In3GaAl4P6As2 (Cm)

This crystal was built from Ga2Al2P3As (Amm2; itself made from GaP by substitution) by replacing 75% of the Ga by In in an ordered pattern.

Structure relaxed by PBE in the program VASP. Also run on that structure: the hybrid HSE06 (VASP). Relaxed separately: the machine-learned potential PET-OMAD-S.

Computing times, on virtual CPUs of a shared server
Method | k-points | One run
PBE (VASP) | 4×4×4 | 4.3 min on 2 CPUs
mBJ (VASP) | 4×4×4 | 4.5 min on 4 CPUs
HSE06 (VASP) | 2×2×2 | 4.9 min on 4 CPUs
PET-OMAD-S | n/a | under 1 s on 1 CPU
One run is the wall time to compute the 16-atom cell from scratch, at fixed geometry with those k-points, plus any analysis of its bands, orbitals and charges, which differs between methods.

The formation energy's elemental references include orthorhombic P.

data_In3GaAl4P6As2
_symmetry_space_group_name_H-M 'Cm'
_symmetry_Int_Tables_number 8
_cell_length_a 14.013
_cell_length_b 8.109
_cell_length_c 8.09
_cell_angle_alpha 90
_cell_angle_beta 125.2
_cell_angle_gamma 90
loop_
_atom_site_label
_atom_site_fract_x
_atom_site_fract_y
_atom_site_fract_z
Al1 0.255 0.2502 0.0054
Al2 0.2494 0.2498 0.4994
P1 0.631 0 0.3907
P2 0.1368 0 0.3865
P3 0.3693 0.24 0.3697
P4 0.3634 0.25 0.8627
In1 0.498 0 0.0026
In2 0.9975 0 0.002
Ga1 0.4978 0 0.4931
In3 0.9975 0 0.493
As1 0.1363 0 0.8864
As2 0.6309 0 0.8713

Band gap (eV): PBE gives 1.04, HSE06 gives 1.85
Formation energy (eV/atom): PBE gives −0.409, PET-OMAD-S gives −0.369
Volume per atom (Å³): PBE gives 23.47, PET-OMAD-S gives 22.77
Bulk modulus (GPa): PET-OMAD-S gives 71
Harmonic-mean electron mass (m_e): PBE gives 0.146

In PBE the gap is direct in this ordered cell; the valence edge is mainly P p and As p.

At 0 K, PET-OMAD-S finds no imaginary vibration at the zone centre. Its PBE energy of mixing from Ga2Al2P3As and In2Al2P3As in the Amm2 structure is +8 meV/atom.